Relaxed structures: Co3NiSi8

One point defect at a time was put into Co3NiSi8: Ni interstitial; O interstitial; C interstitial. The perfect cell has 24 atoms. Its lattice was held, and the atoms relaxed.

Co3NiSi8 (I4/mmm), relaxed in PBE:
{"group": "I4/mmm", "cell": {"a": 5.367, "c": 10.753}, "sites": [["Co", "2a", 0, 0, 0], ["Co", "4d", 0, 0.5, 0.25], ["Ni", "2b", 0, 0, 0.5], ["Si", "16m", 0.2479, 0.2479, 0.1262]]}

A neutral Ni interstitial in Co3NiSi8 (I4/mmm), 24-atom cell, relaxed in PBE:
{"group": "C2/m", "cell": {"a": 7.59, "b": 10.753, "c": 7.59, "beta": 90.0}, "sites": [["Co", "4g", 0, 0.2572, 0], ["Co", "4h", 0, 0.2382, 0.5], ["Co", "4i", 0.2468, 0, 0.2567], ["Ni", "2c", 0, 0, 0.5], ["Ni", "4i", 0.2488, 0, 0.7473], ["Si", "8j", 0.0022, 0.3736, 0.7467], ["Si", "8j", 0.0024, 0.132, 0.2368], ["Si", "8j", 0.2353, 0.3676, 0.5014], ["Si", "8j", 0.2476, 0.1253, 0.0026]]}

A neutral O interstitial in Co3NiSi8 (I4/mmm), 24-atom cell, relaxed in PBE:
25
Lattice="-2.6836 2.6836 5.3763 2.6836 -2.6836 5.3763 5.3673 5.3673 0" pbc="T T T"
Si 1.269 1.272 1.347
Si 3.958 3.962 1.294
Co -0.071 2.612 2.692
Co 2.626 5.311 2.691
Si 4.153 4.153 3.782
Si 1.305 1.303 3.917
Si 3.937 1.258 3.992
Si 1.259 3.938 3.999
Si 6.698 3.971 4.029
Si 3.969 6.698 4.034
Ni 5.292 -0.071 5.376
Ni 0.089 0.089 5.376
Co 2.461 2.458 5.376
Co 7.979 2.616 5.376
O 3.796 3.776 5.376
Si 6.698 3.971 6.724
Si 3.969 6.698 6.719
Si 1.305 1.303 6.835
Si 3.937 1.258 6.76
Si 1.259 3.938 6.753
Si 4.153 4.153 6.97
Co -0.071 2.612 8.061
Co 2.626 5.311 8.061
Si 1.269 1.272 9.406
Si 3.958 3.962 9.458

A neutral C interstitial in Co3NiSi8 (I4/mmm), 24-atom cell, relaxed in PBE:
25
Lattice="-2.6836 2.6836 5.3763 2.6836 -2.6836 5.3763 5.3673 5.3673 0" pbc="T T T"
Si 1.305 1.332 1.308
Si 3.99 4.022 1.343
Co 0 2.598 2.787
Co 2.688 5.32 2.756
Si 1.612 1.386 3.76
Si 4.069 1.303 3.971
Si 4.018 3.919 4.041
Si 6.657 3.973 4.024
Si 3.816 6.788 3.954
Si 1.347 4.002 4.076
Ni 5.341 -0.006 5.376
Ni 0.185 1.251 5.376
Co 2.668 2.57 5.376
Co 7.976 2.715 5.376
C 5.336 4.69 5.376
Si 4.018 3.919 6.711
Si 1.347 4.002 6.677
Si 6.657 3.973 6.728
Si 4.069 1.303 6.782
Si 3.816 6.788 6.799
Si 1.612 1.386 6.993
Co 0 2.598 7.965
Co 2.688 5.32 7.997
Si 1.305 1.332 9.444
Si 3.99 4.022 9.409
